Relaxed structures: NaBaGaF6

One point defect at a time was put into NaBaGaF6: F vacancy; F interstitial; H interstitial. The perfect cell has 27 atoms. Its lattice was held, and the atoms relaxed.

A neutral F vacancy in NaBaGaF6 (P312), 27-atom cell, spin-polarized, relaxed in HSE06:
26
Lattice="-2.7951 4.8412 -5.3909 5.5902 0 -5.3909 -2.7951 -4.8412 -5.3909" pbc="T T T"
F 1.534 -3.295 -11.875
F -0.777 -1.847 -11.88
F 1.992 0.329 -11.875
F -1.161 1.574 -11.891
F 2.133 3.043 -11.896
Na 0.024 -0.004 -10.798
Ga -2.795 1.535 -10.791
Na 2.728 -4.806 -10.695
F 0.75 -1.875 -9.717
F 1.248 1.612 -9.722
F -1.822 0.314 -9.568
Ba -2.798 -1.571 -8.09
Ba 2.817 -1.61 -8.09
Ba -0.019 3.144 -8.144
F -0.788 -1.862 -6.491
F 1.934 0.305 -6.507
F -1.196 1.587 -6.467
Na -0.013 -0.038 -5.399
Ga -2.769 1.645 -5.404
Ga 2.759 1.614 -5.402
F 0.701 -1.877 -4.316
F -1.974 0.321 -4.299
F 3.537 0.251 -4.306
F 1.212 1.562 -4.296
F -2.047 3.027 -4.315
F -1.591 -3.357 -4.21

A neutral F vacancy in NaBaGaF6 (P312), 27-atom cell, spin-polarized, relaxed in PBEsol:
26
Lattice="-2.7861 4.8256 -5.3393 5.5721 0 -5.3393 -2.7861 -4.8256 -5.3393" pbc="T T T"
F 1.535 -3.285 -11.783
F -0.779 -1.831 -11.781
F 1.984 0.319 -11.778
F -1.154 1.565 -11.797
F 2.121 3.041 -11.802
Na 0.026 -0.006 -10.697
Ga -2.782 1.53 -10.675
Na 2.72 -4.787 -10.6
F 0.762 -1.867 -9.615
F 1.231 1.608 -9.621
F -1.801 0.307 -9.45
Ba -0.014 3.134 -8.066
Ba -2.795 -1.568 -8.015
Ba 2.808 -1.602 -8.013
F 1.919 0.299 -6.465
F -0.803 -1.858 -6.435
F -1.18 1.584 -6.417
Ga -2.76 1.641 -5.356
Ga 2.749 1.608 -5.354
Na -0.016 -0.038 -5.348
F 0.709 -1.857 -4.254
F 3.524 0.237 -4.258
F -2.038 3.027 -4.263
F -1.967 0.314 -4.244
F 1.199 1.562 -4.242
F -1.592 -3.355 -4.142

A neutral F vacancy in NaBaGaF6 (P312), 27-atom cell, spin-polarized, relaxed in r2SCAN:
26
Lattice="-2.7778 4.8113 -5.3826 5.5557 0 -5.3826 -2.7778 -4.8113 -5.3826" pbc="T T T"
F 1.541 -3.233 -11.893
F -0.81 -1.816 -11.914
F 2.048 0.258 -11.843
F 2.019 2.959 -11.822
F -1.063 1.884 -11.627
Na 0.015 0.003 -10.866
Ga -2.751 1.547 -10.673
F 0.706 -1.852 -9.732
F 1.312 1.372 -9.643
F -4.32 1.226 -9.49
F -1.601 0.524 -9.38
Ba -0.052 2.983 -8.316
Ba 2.865 -1.594 -8.202
Ba -2.782 -1.526 -8.191
F 1.94 0.3 -6.577
F -0.919 -1.936 -6.391
F -1.172 1.647 -6.444
Na 0.005 -0.046 -5.497
Ga 2.733 1.614 -5.458
Na 5.463 0.014 -5.375
Ga -2.731 1.601 -5.378
F 3.506 0.252 -4.351
F 1.184 1.542 -4.364
F -1.818 0.359 -4.282
F -2.133 3.025 -4.277
F 0.412 -1.761 -4.142

A neutral F interstitial in NaBaGaF6 (P312), 27-atom cell, spin-polarized, relaxed in HSE06:
28
Lattice="-2.7951 4.8412 -5.3909 5.5902 0 -5.3909 -2.7951 -4.8412 -5.3909" pbc="T T T"
F 1.877 0.317 -11.995
F -1.181 1.596 -11.853
F -0.808 -1.905 -11.771
F -3.473 0.174 -11.792
F 2.056 2.955 -11.848
F 1.655 -2.962 -11.589
Na 0.022 -0.021 -10.804
Ga -2.744 1.598 -10.775
Ga -0.058 -3.232 -10.645
F 1.276 1.506 -9.685
F -1.845 0.367 -9.633
F 0.579 -1.84 -9.527
Ba -2.72 -1.544 -8.151
Ba 2.856 -1.637 -8.108
Ba -0.003 3.177 -8.124
F -1.251 1.486 -6.575
F -0.728 -1.929 -6.505
F 2.098 0.281 -6.431
Na -0.001 -0.041 -5.459
Ga -2.801 1.544 -5.453
Na -2.734 4.789 -5.424
F -2.059 0.081 -4.533
F -1.506 -3.351 -4.292
F 0.722 -1.821 -4.308
F 3.682 0.305 -4.263
F -1.986 2.863 -4.345
F 1.181 1.434 -4.237
F -0.736 0.649 -2.24

A neutral F interstitial in NaBaGaF6 (P312), 27-atom cell, spin-polarized, relaxed in PBEsol:
28
Lattice="-2.7861 4.8256 -5.3393 5.5721 0 -5.3393 -2.7861 -4.8256 -5.3393" pbc="T T T"
F 1.893 0.296 -11.888
F 2.063 2.95 -11.776
F -3.454 0.16 -11.706
F -1.16 1.605 -11.75
F -0.831 -1.911 -11.644
F 1.671 -2.887 -11.403
Na 0.027 -0.027 -10.71
Ga -2.733 1.585 -10.672
Ga -0.066 -3.236 -10.521
F 1.275 1.501 -9.59
F -1.831 0.346 -9.531
F 0.582 -1.831 -9.403
Ba -2.728 -1.569 -8.085
Ba 0.003 3.16 -8.058
Ba 2.872 -1.616 -8.03
F -0.744 -1.928 -6.454
F -1.218 1.488 -6.521
F 2.089 0.261 -6.369
Na 0.01 -0.055 -5.415
Ga -2.778 1.547 -5.41
Na -2.733 4.794 -5.431
F -2.024 0.081 -4.478
F -1.983 2.884 -4.309
F -1.508 -3.352 -4.239
F 0.722 -1.819 -4.246
F 3.686 0.281 -4.212
F 1.178 1.391 -4.147
F -0.882 0.724 -2.26

A neutral F interstitial in NaBaGaF6 (P312), 27-atom cell, spin-polarized, relaxed in r2SCAN:
28
Lattice="-2.7778 4.8113 -5.3826 5.5557 0 -5.3826 -2.7778 -4.8113 -5.3826" pbc="T T T"
F 1.866 0.303 -11.997
F -1.153 1.66 -11.792
F 2.033 2.94 -11.844
F -0.885 -1.92 -11.702
F -3.384 0.13 -11.742
F 1.639 -2.85 -11.532
Na 0.015 -0.029 -10.827
Ga -2.725 1.59 -10.733
Ga -0.063 -3.221 -10.603
F 1.279 1.449 -9.676
F -1.751 0.439 -9.572
F -4.27 1.388 -9.643
F 0.506 -1.803 -9.477
Ba -2.69 -1.529 -8.202
Ba -0.023 3.154 -8.177
Ba 2.86 -1.629 -8.146
F -1.237 1.481 -6.592
F -0.773 -1.951 -6.48
F 2.125 0.246 -6.398
Na 0.01 -0.045 -5.512
Ga -2.78 1.529 -5.467
Na -2.714 4.77 -5.484
F -2.003 0.084 -4.553
F -1.99 2.857 -4.359
F 0.611 -1.767 -4.259
F 3.733 0.338 -4.241
F 1.192 1.316 -4.177
F -0.781 0.692 -2.222

A neutral H interstitial in NaBaGaF6 (P312), 27-atom cell, spin-polarized, relaxed in HSE06:
{"group": "R32", "cell": {"a": 9.682, "c": 16.173}, "sites": [["Ba", "9d", 0, 0.6647, 0], ["F", "18f", 0.0849, 0.2323, 0.4313], ["F", "18f", 0.0874, 0.2373, 0.7651], ["F", "18f", 0.093, 0.2375, 0.102], ["Ga", "9e", 0, 0.3317, 0.5], ["H", "3a", 0, 0, 0], ["Na", "3b", 0, 0, 0.5], ["Na", "6c", 0, 0, 0.1689]]}

A neutral H interstitial in NaBaGaF6 (P312), 27-atom cell, spin-polarized, relaxed in PBEsol:
{"group": "R32", "cell": {"a": 9.651, "c": 16.018}, "sites": [["Ba", "9d", 0, 0.6654, 0], ["F", "18f", 0.0862, 0.2326, 0.4306], ["F", "18f", 0.0883, 0.2367, 0.7644], ["F", "18f", 0.0928, 0.2366, 0.1006], ["Ga", "9e", 0, 0.332, 0.5], ["H", "3a", 0, 0, 0], ["Na", "3b", 0, 0, 0.5], ["Na", "6c", 0, 0, 0.1687]]}

A neutral H interstitial in NaBaGaF6 (P312), 27-atom cell, spin-polarized, relaxed in r2SCAN:
{"group": "R32", "cell": {"a": 9.623, "c": 16.148}, "sites": [["Ba", "9d", 0, 0.6646, 0], ["F", "18f", 0.0829, 0.2301, 0.4309], ["F", "18f", 0.086, 0.236, 0.7648], ["F", "18f", 0.0926, 0.2359, 0.1022], ["Ga", "9e", 0, 0.3314, 0.5], ["H", "3a", 0, 0, 0], ["Na", "3b", 0, 0, 0.5], ["Na", "6c", 0, 0, 0.1689]]}
